Relaxed structures: NaSn2As2

Hydrostatic pressure was applied to NaSn2As2. The atoms and the lattice relaxed at each pressure.

NaSn2As2 (R-3m), unstable to distortion according to a learned potential, relaxed in PBE (CP2K):
{"group": "R-3m", "cell": {"a": 4.085, "c": 28.096}, "sites": [["As", "6c", 0, 0, 0.4062], ["Na", "3a", 0, 0, 0], ["Sn", "6c", 0, 0, 0.2114]]}

NaSn2As2 (R-3m), at 1 GPa, relaxed in PBEsol (VASP):
{"group": "R-3m", "cell": {"a": 3.981, "c": 27.129}, "sites": [["As", "6c", 0, 0, 0.4063], ["Na", "3a", 0, 0, 0], ["Sn", "6c", 0, 0, 0.2099]]}

NaSn2As2 (R-3m), at 1 GPa, relaxed in PBE (CP2K):
{"group": "R-3m", "cell": {"a": 4.059, "c": 27.647}, "sites": [["As", "6c", 0, 0, 0.4055], ["Na", "3a", 0, 0, 0], ["Sn", "6c", 0, 0, 0.2113]]}

NaSn2As2 (R-3m), at 2 GPa, relaxed in PBEsol (VASP):
{"group": "R-3m", "cell": {"a": 3.961, "c": 26.794}, "sites": [["As", "6c", 0, 0, 0.4055], ["Na", "3a", 0, 0, 0], ["Sn", "6c", 0, 0, 0.2099]]}

NaSn2As2 (R-3m), at 2 GPa, relaxed in PBE (CP2K):
{"group": "R-3m", "cell": {"a": 4.035, "c": 27.253}, "sites": [["As", "6c", 0, 0, 0.4048], ["Na", "3a", 0, 0, 0], ["Sn", "6c", 0, 0, 0.2112]]}

NaSn2As2 (R-3m), at 3 GPa, relaxed in PBEsol (VASP):
{"group": "R-3m", "cell": {"a": 3.943, "c": 26.484}, "sites": [["As", "6c", 0, 0, 0.4049], ["Na", "3a", 0, 0, 0], ["Sn", "6c", 0, 0, 0.2099]]}

NaSn2As2 (R-3m), at 3 GPa, relaxed in PBE (CP2K):
{"group": "R-3m", "cell": {"a": 4.014, "c": 26.903}, "sites": [["As", "6c", 0, 0, 0.4042], ["Na", "3a", 0, 0, 0], ["Sn", "6c", 0, 0, 0.2111]]}
